Computed properties of Ni6AgSb (P-6m2)

Ni6AgSb was built from Ni3In (P63/mmc) by replacing 50% of the In by Sb in an ordered pattern, then replacing In by Ag.

How was it computed?
Structure relaxed by r2SCAN in our DFT code. Also run on that structure: PBEsol+SOC (VASP). Relaxed separately: the hybrid HSE06 (our DFT code) and PBEsol (our DFT code).

Computing times, on virtual CPUs of a shared AMD EPYC server
Method | k-points | One run
r2SCAN (our DFT code) | 9×9×10 | 2.3 min on 2 CPUs
PBEsol (our DFT code) | 9×9×10 | 2.4 min on 1 CPU
PBEsol+SOC (VASP) | 9×9×10 | not given
r2SCAN (our DFT code, second run) | 9×9×10 | 3.5 min on 2 CPUs
HSE06 (our DFT code) | 7×7×8 | 83 s on 16 CPUs
PBEsol+DMFT (w2dynamics) | 12×12×12 | not given
One run is the wall time to compute the 8-atom cell from scratch, at fixed geometry with those k-points, plus any analysis of its bands, orbitals and charges, which differs between methods. DMFT's k-points and times are for primitive cells, which can have fewer atoms, and one run covers its bands and all the iterations of its loop.

r2SCAN tends to overstate a metal's moments. HSE06 tends to make a metal's bands too wide and its moments too large, so a GGA is often nearer to measurement. The density of states is a broadened average over interpolated bands, and can be 20% or more from the value at the Fermi level itself. The spins were started parallel, and another order may lie lower.

What does the calculation predict?
Formation energy (eV/atom): r2SCAN gives 0.074, PBEsol gives 0.005
Spin moment per atom (μB): r2SCAN gives 0.30, HSE06 gives 0.56, PBEsol gives 0.11, PBEsol+SOC gives 0.11
Volume per atom (Å³): r2SCAN gives 12.39, PBEsol gives 12.15
Bulk modulus (GPa): PBEsol gives 191
Density of states at E_F (states/eV per atom): r2SCAN gives 1.00, HSE06 gives 0.22, PBEsol gives 1.35, PBEsol+SOC gives 1.36
Shear modulus (GPa): PBEsol gives 62
Debye temperature from elasticity (K): PBEsol gives 363
Highest phonon at Γ (cm⁻¹): r2SCAN gives 265, PBEsol gives 274

It has no band gap in r2SCAN, and the states at the Fermi level are mainly Ni d. It has none in HSE06 either. Dynamical mean-field theory (PBEsol+DMFT in w2dynamics; U = 8.5 eV and J = 0.93 eV on Ni d; a static U of 2 eV on Sb p) describes the paramagnet at 600 K. Such results depend on U and J, and some true Mott insulators stay metals. The paramagnet is a Fermi liquid. It has a mass enhancement of 2.0 and no large unscreened d moment.

What is known of its stability?
At 0 K, r2SCAN finds no imaginary vibration at the zone centre. In r2SCAN it is unstable against its elements.

Where are the atoms?
The crystal is hexagonal (P-6m2). Its primitive cell in POSCAR format:
Ni6AgSb
1.0
5.2304 0 0
-2.6152 4.5296 0
0 0 4.1827
Ni Sb Ag
6 1 1
Direct
0.8413 0.6825 0.75
0.1579 0.3157 0.25
0.1579 0.8421 0.25
0.8413 0.1587 0.75
0.3175 0.1587 0.75
0.6843 0.8421 0.25
0.3333 0.6667 0.75
0.6667 0.3333 0.25